Relaxed structures: SrCa4CdSe6

Biaxial strain was applied to SrCa4CdSe6 in the (010) plane. Positive strain is tensile. Indices refer to the conventional cell of the ordered crystal (C2/m). The atoms and the rest of the lattice relaxed, so that the only stress is the imposed one.

SrCa4CdSe6 (C2/m), relaxed in r2SCAN+SOC (our DFT code):
{"group": "C2/m", "cell": {"a": 7.27, "b": 12.7, "c": 7.266, "beta": 109.01}, "sites": [["Ca", "4g", 0, 0.333, 0], ["Ca", "4h", 0, 0.1666, 0.5], ["Cd", "2d", 0, 0.5, 0.5], ["Se", "4i", 0.2378, 0.5, 0.2614], ["Se", "8j", 0.2433, 0.3311, 0.7447], ["Sr", "2a", 0, 0, 0]]}

SrCa4CdSe6 (C2/m), relaxed in mBEEF (VASP):
{"group": "C2/m", "cell": {"a": 7.324, "b": 12.812, "c": 7.323, "beta": 108.81}, "sites": [["Ca", "4g", 0, 0.3325, 0], ["Ca", "4h", 0, 0.1677, 0.5], ["Cd", "2d", 0, 0.5, 0.5], ["Se", "4i", 0.2373, 0.5, 0.2625], ["Se", "8j", 0.2447, 0.3312, 0.7461], ["Sr", "2a", 0, 0, 0]]}

SrCa4CdSe6 (C2/m), -1.2% biaxial strain in the (010) plane, relaxed in r2SCAN (our DFT code):
{"group": "C2/m", "cell": {"a": 7.183, "b": 12.814, "c": 7.179, "beta": 109.01}, "sites": [["Ca", "4g", 0, 0.3328, 0], ["Ca", "4h", 0, 0.1666, 0.5], ["Cd", "2d", 0, 0.5, 0.5], ["Se", "4i", 0.2372, 0.5, 0.2618], ["Se", "8j", 0.244, 0.3308, 0.7452], ["Sr", "2a", 0, 0, 0]]}

SrCa4CdSe6 (C2/m), -1.2% biaxial strain in the (010) plane, relaxed in PBEsol (our DFT code):
{"group": "C2/m", "cell": {"a": 7.103, "b": 12.681, "c": 7.101, "beta": 109.07}, "sites": [["Ca", "4g", 0, 0.3325, 0], ["Ca", "4h", 0, 0.1662, 0.5], ["Cd", "2d", 0, 0.5, 0.5], ["Se", "4i", 0.2372, 0.5, 0.2612], ["Se", "8j", 0.2436, 0.3309, 0.7446], ["Sr", "2a", 0, 0, 0]]}

SrCa4CdSe6 (C2/m), -1.2% biaxial strain in the (010) plane, relaxed in r2SCAN+SOC (our DFT code):
{"group": "C2/m", "cell": {"a": 7.183, "b": 12.814, "c": 7.178, "beta": 109.01}, "sites": [["Ca", "4g", 0, 0.3328, 0], ["Ca", "4h", 0, 0.1666, 0.5], ["Cd", "2d", 0, 0.5, 0.5], ["Se", "4i", 0.2372, 0.5, 0.2618], ["Se", "8j", 0.244, 0.3308, 0.7452], ["Sr", "2a", 0, 0, 0]]}

SrCa4CdSe6 (C2/m), -1.2% biaxial strain in the (010) plane, relaxed in mBEEF (VASP):
{"group": "C2/m", "cell": {"a": 7.235, "b": 12.925, "c": 7.233, "beta": 108.79}, "sites": [["Ca", "4g", 0, 0.3325, 0], ["Ca", "4h", 0, 0.1676, 0.5], ["Cd", "2d", 0, 0.5, 0.5], ["Se", "4i", 0.2367, 0.5, 0.2631], ["Se", "8j", 0.2455, 0.3309, 0.7465], ["Sr", "2a", 0, 0, 0]]}

SrCa4CdSe6 (C2/m), -2.4% biaxial strain in the (010) plane, relaxed in r2SCAN (our DFT code):
{"group": "C2/m", "cell": {"a": 7.096, "b": 12.936, "c": 7.091, "beta": 109.01}, "sites": [["Ca", "4g", 0, 0.3326, 0], ["Ca", "4h", 0, 0.1666, 0.5], ["Cd", "2d", 0, 0.5, 0.5], ["Se", "4i", 0.2368, 0.5, 0.2622], ["Se", "8j", 0.2448, 0.3305, 0.7456], ["Sr", "2a", 0, 0, 0]]}

SrCa4CdSe6 (C2/m), -2.4% biaxial strain in the (010) plane, relaxed in PBEsol (our DFT code):
{"group": "C2/m", "cell": {"a": 7.017, "b": 12.807, "c": 7.014, "beta": 109.07}, "sites": [["Ca", "4g", 0, 0.3323, 0], ["Ca", "4h", 0, 0.1662, 0.5], ["Cd", "2d", 0, 0.5, 0.5], ["Se", "4i", 0.2367, 0.5, 0.2616], ["Se", "8j", 0.2443, 0.3306, 0.7451], ["Sr", "2a", 0, 0, 0]]}

SrCa4CdSe6 (C2/m), -2.4% biaxial strain in the (010) plane, relaxed in r2SCAN+SOC (our DFT code):
{"group": "C2/m", "cell": {"a": 7.095, "b": 12.936, "c": 7.091, "beta": 109.01}, "sites": [["Ca", "4g", 0, 0.3326, 0], ["Ca", "4h", 0, 0.1666, 0.5], ["Cd", "2d", 0, 0.5, 0.5], ["Se", "4i", 0.2367, 0.5, 0.2623], ["Se", "8j", 0.2448, 0.3305, 0.7456], ["Sr", "2a", 0, 0, 0]]}

SrCa4CdSe6 (C2/m), -2.4% biaxial strain in the (010) plane, relaxed in mBEEF (VASP):
{"group": "C2/m", "cell": {"a": 7.148, "b": 13.052, "c": 7.145, "beta": 108.79}, "sites": [["Ca", "4g", 0, 0.3332, 0], ["Ca", "4h", 0, 0.1671, 0.5], ["Cd", "2d", 0, 0.5, 0.5], ["Se", "4i", 0.2363, 0.5, 0.2636], ["Se", "8j", 0.2462, 0.3306, 0.747], ["Sr", "2a", 0, 0, 0]]}

SrCa4CdSe6 (C2/m), -3.6% biaxial strain in the (010) plane, relaxed in r2SCAN (our DFT code):
{"group": "C2/m", "cell": {"a": 7.008, "b": 13.064, "c": 7.004, "beta": 109.01}, "sites": [["Ca", "4g", 0, 0.3324, 0], ["Ca", "4h", 0, 0.1667, 0.5], ["Cd", "2d", 0, 0.5, 0.5], ["Se", "4i", 0.2364, 0.5, 0.2626], ["Se", "8j", 0.2455, 0.3303, 0.7461], ["Sr", "2a", 0, 0, 0]]}

SrCa4CdSe6 (C2/m), -3.6% biaxial strain in the (010) plane, relaxed in PBEsol (our DFT code):
{"group": "C2/m", "cell": {"a": 6.931, "b": 12.94, "c": 6.928, "beta": 109.07}, "sites": [["Ca", "4g", 0, 0.3321, 0], ["Ca", "4h", 0, 0.1663, 0.5], ["Cd", "2d", 0, 0.5, 0.5], ["Se", "4i", 0.2363, 0.5, 0.2619], ["Se", "8j", 0.2451, 0.3303, 0.7456], ["Sr", "2a", 0, 0, 0]]}

SrCa4CdSe6 (C2/m), -3.6% biaxial strain in the (010) plane, relaxed in r2SCAN+SOC (our DFT code):
{"group": "C2/m", "cell": {"a": 7.008, "b": 13.065, "c": 7.004, "beta": 109.01}, "sites": [["Ca", "4g", 0, 0.3324, 0], ["Ca", "4h", 0, 0.1667, 0.5], ["Cd", "2d", 0, 0.5, 0.5], ["Se", "4i", 0.2363, 0.5, 0.2626], ["Se", "8j", 0.2455, 0.3303, 0.7461], ["Sr", "2a", 0, 0, 0]]}

SrCa4CdSe6 (C2/m), -3.6% biaxial strain in the (010) plane, relaxed in mBEEF (VASP):
{"group": "C2/m", "cell": {"a": 7.06, "b": 13.187, "c": 7.057, "beta": 108.79}, "sites": [["Ca", "4g", 0, 0.3335, 0], ["Ca", "4h", 0, 0.1664, 0.5], ["Cd", "2d", 0, 0.5, 0.5], ["Se", "4i", 0.2359, 0.5, 0.2639], ["Se", "8j", 0.2468, 0.3302, 0.7473], ["Sr", "2a", 0, 0, 0]]}

SrCa4CdSe6 (C2/m), -3.6% biaxial strain in the (010) plane, other dimensions held, relaxed in r2SCAN (our DFT code):
{"group": "C2/m", "cell": {"a": 7.008, "b": 12.7, "c": 7.004, "beta": 109.01}, "sites": [["Ca", "4g", 0, 0.3324, 0], ["Ca", "4h", 0, 0.1658, 0.5], ["Cd", "2d", 0, 0.5, 0.5], ["Se", "4i", 0.2373, 0.5, 0.2608], ["Se", "8j", 0.2441, 0.3305, 0.7449], ["Sr", "2a", 0, 0, 0]]}

SrCa4CdSe6 (C2/m), -3.6% biaxial strain in the (010) plane, other dimensions held, relaxed in PBEsol (our DFT code):
{"group": "C2/m", "cell": {"a": 6.931, "b": 12.562, "c": 6.928, "beta": 109.07}, "sites": [["Ca", "4g", 0, 0.3321, 0], ["Ca", "4h", 0, 0.1654, 0.5], ["Cd", "2d", 0, 0.5, 0.5], ["Se", "4i", 0.2372, 0.5, 0.26], ["Se", "8j", 0.2437, 0.3305, 0.7443], ["Sr", "2a", 0, 0, 0]]}

SrCa4CdSe6 (C2/m), -3.6% biaxial strain in the (010) plane, other dimensions held, relaxed in r2SCAN+SOC (our DFT code):
{"group": "C2/m", "cell": {"a": 7.008, "b": 12.7, "c": 7.004, "beta": 109.01}, "sites": [["Ca", "4g", 0, 0.3324, 0], ["Ca", "4h", 0, 0.1658, 0.5], ["Cd", "2d", 0, 0.5, 0.5], ["Se", "4i", 0.2373, 0.5, 0.2609], ["Se", "8j", 0.2441, 0.3305, 0.7449], ["Sr", "2a", 0, 0, 0]]}

SrCa4CdSe6 (C2/m), -3.6% biaxial strain in the (010) plane, other dimensions held, relaxed in mBEEF (VASP):
{"group": "C2/m", "cell": {"a": 7.06, "b": 12.814, "c": 7.057, "beta": 108.79}, "sites": [["Ca", "4g", 0, 0.3325, 0], ["Ca", "4h", 0, 0.1666, 0.5], ["Cd", "2d", 0, 0.5, 0.5], ["Se", "4i", 0.2369, 0.5, 0.2621], ["Se", "8j", 0.2452, 0.3308, 0.746], ["Sr", "2a", 0, 0, 0]]}
